Crystal record: Sr2Pd (I4/mcm)

Sr2Pd was derived from Sr2Au (I4/mcm) by replacing Au by Pd.

Structure relaxed by r2SCAN in our DFT code. Relaxed separately: PBEsol (our DFT code).

Computing times, on virtual CPUs of a shared AMD EPYC server
Method | k-points | One run
r2SCAN (our DFT code) | 7×7×7 | 46 s on 1 CPU
PBEsol (our DFT code) | 7×7×7 | 22 s on 1 CPU
OFR2 (VASP) | 7×7×7 | not given
SCAN (VASP) | 7×7×7 | not given
HSE06 (our DFT code) | 6×6×6 | 42 s on 6 CPUs
HISS (our DFT code) | 6×6×6 | 43 s on 6 CPUs
One run is the wall time to compute the 6-atom cell from scratch, at fixed geometry with those k-points, plus any analysis of its bands, orbitals and charges, which differs between methods.

The plasma energy is the unscreened one, from the bands' slopes on the Fermi surface, which was sampled on a fine grid of its own, and not on the k-mesh. It is not the plasmon's energy, which is shifted by transitions between bands. Among metals that have been measured, Drude fits to optical data mostly come within 10% of such values for simple and noble metals. They are up to about 40% lower for transition metals and their compounds, and lower still for strongly correlated ones. The mean over directions is a root mean square. The product ρλ of resistivity and mean free path follows from the Fermi surface alone, which was sampled on a fine grid of its own, and not on the k-mesh. It assumes one mean free path λ for all electrons, and gives neither ρ nor λ by itself. The smaller it is, the less resistivity a thin film's or wire's surfaces add. As a guide to real films it is rough: among metals that have been measured, fits to resistivity against thickness match it for some, and are larger for most, at times tenfold. The mean over directions is a harmonic one, and can be far from the value in any one direction: here the values in the basal plane and along c differ by a factor of up to 1.7.

The crystal is tetragonal, I4/mcm (No. 140), with a = 7.515 Å, c = 7.146 Å. Its sites are Sr 8h (0.308, 0.192, 0); Pd 4a (0, 0, 1/4).

Property | Method and value
Formation energy (eV/atom) | r2SCAN gives −0.404, PBEsol gives −0.377
Volume per atom (Å³) | r2SCAN gives 33.63, PBEsol gives 31.97
Drude plasma energy (mean over directions), in eV | r2SCAN gives 2.50, PBEsol gives 2.67
Resistivity times mean free path, ρλ (mean over directions), in 10⁻¹⁶ Ω m² | r2SCAN gives 36.1, PBEsol gives 29.3

It has no band gap in r2SCAN, and the states at the Fermi level are mainly Sr s and Sr d. It has none in HSE06 or HISS either.

At 0 K, PBEsol finds it unstable, with imaginary vibration at the zone centre (down to 33i cm⁻¹).